Relaxed structures: PdGa4Al

The amount of Cd in PdGa4Al was varied, by putting it in place of one Al atom in cells of 48 and 24 atoms. In each cell the atoms and the lattice relaxed.

PdGa4Al (I4/mcm), relaxed in PBEsol (GPAW):
{"group": "I4/mcm", "cell": {"a": 6.366, "c": 9.95}, "sites": [["Al", "4c", 0, 0, 0], ["Ga", "16l", 0.1464, 0.3536, 0.3612], ["Pd", "4a", 0, 0, 0.25]]}

PdGa4Al (I4/mcm), relaxed in rVV10 (our DFT code):
{"group": "I4/mcm", "cell": {"a": 6.536, "c": 10.139}, "sites": [["Al", "4c", 0, 0, 0], ["Ga", "16l", 0.1455, 0.3545, 0.3626], ["Pd", "4a", 0, 0, 0.25]]}

PdGa4Al (I4/mcm), relaxed in HISS (our DFT code):
{"group": "I4/mcm", "cell": {"a": 6.384, "c": 9.882}, "sites": [["Al", "4c", 0, 0, 0], ["Ga", "16l", 0.1458, 0.3542, 0.3609], ["Pd", "4a", 0, 0, 0.25]]}

Cd substituting for Al in PdGa4Al (I4/mcm), 12.5% Cd, relaxed in r2SCAN (our DFT code):
{"group": "I4/m", "cell": {"a": 9.043, "c": 19.975}, "sites": [["Al", "2b", 0, 0, 0.5], ["Al", "4c", 0, 0.5, 0], ["Al", "4d", 0, 0.5, 0.25], ["Al", "4e", 0, 0, 0.2531], ["Cd", "2a", 0, 0, 0], ["Ga", "16i", 0.1035, 0.749, 0.4313], ["Ga", "16i", 0.1036, 0.2499, 0.3194], ["Ga", "16i", 0.1043, 0.2507, 0.1823], ["Ga", "16i", 0.1066, 0.7486, 0.072], ["Pd", "4e", 0, 0, 0.1324], ["Pd", "4e", 0, 0, 0.3764], ["Pd", "8g", 0, 0.5, 0.1254]]}

Cd substituting for Al in PdGa4Al (I4/mcm), 12.5% Cd, relaxed in PBEsol (GPAW):
{"group": "I4/m", "cell": {"a": 9.004, "c": 20.044}, "sites": [["Al", "2b", 0, 0, 0.5], ["Al", "4c", 0, 0.5, 0], ["Al", "4d", 0, 0.5, 0.25], ["Al", "4e", 0, 0, 0.2529], ["Cd", "2a", 0, 0, 0], ["Ga", "16i", 0.1027, 0.2501, 0.3196], ["Ga", "16i", 0.1033, 0.7491, 0.431], ["Ga", "16i", 0.1035, 0.2507, 0.1821], ["Ga", "16i", 0.1043, 0.7497, 0.0715], ["Pd", "4e", 0, 0, 0.1319], ["Pd", "4e", 0, 0, 0.3764], ["Pd", "8g", 0, 0.5, 0.1253]]}

Cd substituting for Al in PdGa4Al (I4/mcm), 12.5% Cd, relaxed in rVV10 (our DFT code):
{"group": "I4/m", "cell": {"a": 9.253, "c": 20.439}, "sites": [["Al", "2b", 0, 0, 0.5], ["Al", "4c", 0, 0.5, 0], ["Al", "4d", 0, 0.5, 0.25], ["Al", "4e", 0, 0, 0.2535], ["Cd", "2a", 0, 0, 0], ["Ga", "16i", 0.1034, 0.7488, 0.4316], ["Ga", "16i", 0.1039, 0.25, 0.3188], ["Ga", "16i", 0.1042, 0.2509, 0.1826], ["Ga", "16i", 0.1063, 0.7484, 0.0713], ["Pd", "4e", 0, 0, 0.133], ["Pd", "4e", 0, 0, 0.3767], ["Pd", "8g", 0, 0.5, 0.1254]]}

Cd substituting for Al in PdGa4Al (I4/mcm), 12.5% Cd, relaxed in HISS (our DFT code):
{"group": "I4/m", "cell": {"a": 9.036, "c": 19.911}, "sites": [["Al", "2b", 0, 0, 0.5], ["Al", "4c", 0, 0.5, 0], ["Al", "4d", 0, 0.5, 0.25], ["Al", "4e", 0, 0, 0.2532], ["Cd", "2a", 0, 0, 0], ["Ga", "16i", 0.1028, 0.25, 0.3196], ["Ga", "16i", 0.1032, 0.749, 0.431], ["Ga", "16i", 0.1035, 0.2505, 0.1824], ["Ga", "16i", 0.1062, 0.7489, 0.0723], ["Pd", "4e", 0, 0, 0.1327], ["Pd", "4e", 0, 0, 0.3764], ["Pd", "8g", 0, 0.5, 0.1253]]}

Cd substituting for Al in PdGa4Al (I4/mcm), 12.5% Cd, relaxed in HSE06 (our DFT code):
{"group": "I4/m", "cell": {"a": 9.079, "c": 20.025}, "sites": [["Al", "2b", 0, 0, 0.5], ["Al", "4c", 0, 0.5, 0], ["Al", "4d", 0, 0.5, 0.25], ["Al", "4e", 0, 0, 0.2532], ["Cd", "2a", 0, 0, 0], ["Ga", "16i", 0.1027, 0.25, 0.3196], ["Ga", "16i", 0.103, 0.749, 0.4311], ["Ga", "16i", 0.1033, 0.2505, 0.1823], ["Ga", "16i", 0.1057, 0.7488, 0.072], ["Pd", "4e", 0, 0, 0.1326], ["Pd", "4e", 0, 0, 0.3764], ["Pd", "8g", 0, 0.5, 0.1254]]}

Cd substituting for Al in PdGa4Al (I4/mcm), 25% Cd, relaxed in r2SCAN (our DFT code):
{"group": "P4/m", "cell": {"a": 6.414, "c": 10.028}, "sites": [["Al", "1b", 0, 0, 0.5], ["Al", "1c", 0.5, 0.5, 0], ["Al", "1d", 0.5, 0.5, 0.5], ["Cd", "1a", 0, 0, 0], ["Ga", "8l", 0.1468, 0.3582, 0.1442], ["Ga", "8l", 0.1476, 0.6462, 0.3644], ["Pd", "2g", 0, 0, 0.2618], ["Pd", "2h", 0.5, 0.5, 0.2515]]}

Cd substituting for Al in PdGa4Al (I4/mcm), 25% Cd, relaxed in PBEsol (GPAW):
{"group": "P4/m", "cell": {"a": 6.371, "c": 10.08}, "sites": [["Al", "1b", 0, 0, 0.5], ["Al", "1c", 0.5, 0.5, 0], ["Al", "1d", 0.5, 0.5, 0.5], ["Cd", "1a", 0, 0, 0], ["Ga", "8l", 0.1475, 0.3553, 0.1428], ["Ga", "8l", 0.1484, 0.6465, 0.3639], ["Pd", "2g", 0, 0, 0.2609], ["Pd", "2h", 0.5, 0.5, 0.2511]]}

Cd substituting for Al in PdGa4Al (I4/mcm), 25% Cd, relaxed in rVV10 (our DFT code):
{"group": "P4/m", "cell": {"a": 6.548, "c": 10.319}, "sites": [["Al", "1b", 0, 0, 0.5], ["Al", "1c", 0.5, 0.5, 0], ["Al", "1d", 0.5, 0.5, 0.5], ["Cd", "1a", 0, 0, 0], ["Ga", "8l", 0.1474, 0.6455, 0.3656], ["Ga", "8l", 0.1481, 0.3583, 0.1421], ["Pd", "2g", 0, 0, 0.2628], ["Pd", "2h", 0.5, 0.5, 0.2522]]}

Cd substituting for Al in PdGa4Al (I4/mcm), 25% Cd, relaxed in HISS (our DFT code):
{"group": "P4/m", "cell": {"a": 6.415, "c": 9.986}, "sites": [["Al", "1b", 0, 0, 0.5], ["Al", "1c", 0.5, 0.5, 0], ["Al", "1d", 0.5, 0.5, 0.5], ["Cd", "1a", 0, 0, 0], ["Ga", "8l", 0.1469, 0.3575, 0.1448], ["Ga", "8l", 0.1486, 0.6474, 0.3645], ["Pd", "2g", 0, 0, 0.2624], ["Pd", "2h", 0.5, 0.5, 0.2512]]}

Cd substituting for Al in PdGa4Al (I4/mcm), 25% Cd, relaxed in HSE06 (our DFT code):
{"group": "P4/m", "cell": {"a": 6.451, "c": 10.026}, "sites": [["Al", "1b", 0, 0, 0.5], ["Al", "1c", 0.5, 0.5, 0], ["Al", "1d", 0.5, 0.5, 0.5], ["Cd", "1a", 0, 0, 0], ["Ga", "8l", 0.1476, 0.3572, 0.144], ["Ga", "8l", 0.1486, 0.6474, 0.3639], ["Pd", "2g", 0, 0, 0.2622], ["Pd", "2h", 0.5, 0.5, 0.2511]]}
